Relaxed structures: Ba2TiSnO6

In Ba2TiSnO6, every Ba atom was replaced by Ca, Sr or Pb. Each began in the structure of Ba2TiSnO6, and the atoms and the lattice relaxed within its symmetry.

Ca2TiSnO6 (P4/mmm), unstable to distortion according to a learned potential, relaxed in PBEsol (VASP):
{"group": "P4/mmm", "cell": {"a": 5.559, "c": 3.948}, "sites": [["Ca", "2e", 0, 0.5, 0.5], ["O", "1b", 0, 0, 0.5], ["O", "1d", 0.5, 0.5, 0.5], ["O", "4j", 0.2562, 0.2562, 0], ["Sn", "1a", 0, 0, 0], ["Ti", "1c", 0.5, 0.5, 0]]}

Sr2TiSnO6 (P4/mmm), held on the lattice of Ba2TiSnO6, relaxed in PBEsol (VASP):
{"group": "P4/mmm", "cell": {"a": 5.732, "c": 4.073}, "sites": [["O", "1b", 0, 0, 0.5], ["O", "1d", 0.5, 0.5, 0.5], ["O", "4j", 0.2565, 0.2565, 0], ["Sn", "1a", 0, 0, 0], ["Sr", "2e", 0, 0.5, 0.5], ["Ti", "1c", 0.5, 0.5, 0]]}
